Relaxed structures: Na2NiF6

In Na2NiF6, every Na atom was replaced by K or Cs. Each began in the structure of Na2NiF6, and the atoms and the lattice relaxed within its symmetry.

Na2NiF6 (Fm-3m), unstable to distortion according to a learned potential, relaxed in vdW-DF-cx (SIESTA):
{"group": "Fm-3m", "cell": {"a": 7.615}, "sites": [["F", "24e", 0, 0, 0.2358], ["Na", "8c", 0.25, 0.25, 0.25], ["Ni", "4a", 0, 0, 0]]}

K2NiF6 (Fm-3m), relaxed in vdW-DF-cx (SIESTA):
{"group": "Fm-3m", "cell": {"a": 8.135}, "sites": [["F", "24e", 0, 0, 0.222], ["K", "8c", 0.25, 0.25, 0.25], ["Ni", "4a", 0, 0, 0]]}

Cs2NiF6 (Fm-3m), relaxed in vdW-DF-cx (SIESTA):
{"group": "Fm-3m", "cell": {"a": 8.841}, "sites": [["Cs", "8c", 0.25, 0.25, 0.25], ["F", "24e", 0, 0, 0.2049], ["Ni", "4a", 0, 0, 0]]}
